Relaxed structures: BaCu2Si

Films of BaCu2Si with (100) faces were cut to different thicknesses. Each has the bulk's composition, and bare surfaces. Indices refer to the conventional cell of the ordered crystal (Pmmn). The in-plane lattice was held at the bulk's, and all atoms relaxed.

BaCu2Si (Pmmn), relaxed in PBEsol:
{"group": "Pmmn", "origin": 2, "cell": {"a": 4.162, "b": 6.54, "c": 6.007}, "sites": [["Ba", "2a", 0.25, 0.25, 0.1011], ["Cu", "4e", 0.25, 0.0608, 0.5791], ["Si", "2b", 0.25, 0.75, 0.3556]]}

The (100) surface of BaCu2Si (Pmmn), 4.2 Å film, relaxed in r2SCAN:
8
Lattice="6.6254 0 0 0 6.083 0 0 0 15.0827" pbc="T T F"
Ba 3.313 0.512 6.257
Cu 2.071 3.357 6.482
Cu 4.554 3.357 6.482
Si 0 2.203 6.636
Si 3.313 3.88 8.447
Cu 1.242 2.726 8.6
Cu 5.384 2.726 8.6
Ba 0 5.571 8.826

The (100) surface of BaCu2Si (Pmmn), 4.2 Å film, relaxed in PBEsol:
8
Lattice="6.5399 0 0 0 6.0068 0 0 0 15.0827" pbc="T T F"
Ba 3.27 0.542 6.321
Cu 2.03 3.365 6.477
Cu 4.51 3.365 6.477
Si 0 2.164 6.634
Si 3.27 3.843 8.449
Cu 1.24 2.642 8.605
Cu 5.3 2.642 8.605
Ba 0 5.465 8.762

The (100) surface of BaCu2Si (Pmmn), 6.2 Å film, relaxed in r2SCAN:
12
Lattice="6.6254 0 0 0 6.083 0 0 0 17.1654" pbc="T T F"
Ba 3.313 0.67 5.928
Si 0 2.451 6.489
Cu 2.091 3.534 6.552
Cu 4.534 3.534 6.552
Cu 1.201 2.432 8.583
Cu 5.425 2.432 8.583
Si 3.313 3.469 8.583
Ba 0 5.45 8.583
Cu 2.091 3.534 10.613
Cu 4.534 3.534 10.613
Si 0 2.451 10.676
Ba 3.313 0.67 11.237

The (100) surface of BaCu2Si (Pmmn), 6.2 Å film, relaxed in PBEsol:
12
Lattice="6.5399 0 0 0 6.0068 0 0 0 17.1654" pbc="T T F"
Ba 3.27 0.663 6.052
Si 0 2.387 6.508
Cu 2.053 3.515 6.552
Cu 4.487 3.515 6.552
Cu 1.206 2.363 8.583
Cu 5.334 2.363 8.583
Si 3.27 3.479 8.583
Ba 0 5.364 8.583
Cu 2.053 3.515 10.614
Cu 4.487 3.515 10.614
Si 0 2.387 10.657
Ba 3.27 0.663 11.113

The (100) surface of BaCu2Si (Pmmn), 8.3 Å film, relaxed in r2SCAN:
16
Lattice="6.6254 0 0 0 6.083 0 0 0 19.2481" pbc="T T F"
Ba 3.313 0.509 5.948
Si 0 2.276 6.546
Cu 2.087 3.371 6.561
Cu 4.538 3.371 6.561
Ba 0 5.442 8.446
Cu 1.232 2.479 8.637
Cu 5.393 2.479 8.637
Si 3.313 3.778 8.556
Cu 2.081 3.604 10.611
Cu 4.545 3.604 10.611
Si 0 2.306 10.692
Ba 3.313 0.641 10.802
Cu 1.225 2.712 12.687
Cu 5.4 2.712 12.687
Si 3.313 3.807 12.702
Ba 0 5.574 13.3

The (100) surface of BaCu2Si (Pmmn), 8.3 Å film, relaxed in PBEsol:
16
Lattice="6.5399 0 0 0 6.0068 0 0 0 19.2481" pbc="T T F"
Ba 3.27 0.537 6.059
Si 0 2.235 6.56
Cu 2.049 3.383 6.563
Cu 4.49 3.383 6.563
Ba 0 5.363 8.47
Cu 1.234 2.418 8.634
Cu 5.305 2.418 8.634
Si 3.27 3.742 8.568
Cu 2.036 3.589 10.614
Cu 4.504 3.589 10.614
Si 0 2.264 10.68
Ba 3.27 0.644 10.778
Cu 1.22 2.624 12.685
Cu 5.319 2.624 12.685
Si 3.27 3.772 12.688
Ba 0 5.469 13.189
